Ge3Sn3Se4Te2 (C2/m)

Ge3Sn3Se4Te2 was built from Pb3Sn3Se4Te2 (C2/m; itself made from PbSe by substitution) by replacing Pb by Ge.

The geometry is from r2SCAN (VASP, 500 eV cutoff) under symmetry constraints. Values from PBEsol (VASP) and the machine-learned potential PET-OMAD-S follow a separate relaxation.

Computing times, on virtual CPUs of a shared Intel Xeon server
Method | k-points | One run
r2SCAN (VASP) | 6×6×4 | not given
r2SCAN (GPAW) | 6×6×4 | 11 min on 8 CPUs
PBEsol (VASP) | 6×6×4 | not given
LMBJ (VASP) | 6×6×4 | not given
PET-OMAD-S | n/a | under 1 s on 1 CPU
One run is the wall time to compute the 12-atom cell from scratch, at fixed geometry with those k-points, plus any analysis of its bands, orbitals and charges, which differs between methods.

A machine-learned potential finds that this structure, once disturbed, distorts and gains at least 50 meV per atom.

data_Ge3Sn3Se4Te2
_symmetry_space_group_name_H-M 'C2/m'
_symmetry_Int_Tables_number 12
_cell_length_a 13.337
_cell_length_b 5.999
_cell_length_c 8.481
_cell_angle_alpha 90
_cell_angle_beta 106.93
_cell_angle_gamma 90
loop_
_atom_site_label
_atom_site_fract_x
_atom_site_fract_y
_atom_site_fract_z
Se1 0.1532 0 0.3123
Se2 0 0.5 0
Se3 0 0.5 0.5
Sn1 0.3294 0 0.1891
Sn2 0 0 0.5
Te1 0.8257 0 0.1646
Ge1 0.6442 0 0.2979
Ge2 0 0 0

Property | Method and value
Formation energy (eV/atom) | r2SCAN gives −0.153, PBEsol gives −0.215, PET-OMAD-S gives −0.228
Volume per atom (Å³) | r2SCAN gives 27.05, PBEsol gives 25.69, PET-OMAD-S gives 25.60

It has no band gap in r2SCAN.

At 0 K, PET-OMAD-S finds it unstable, with imaginary vibration at the zone centre (down to 112i cm⁻¹).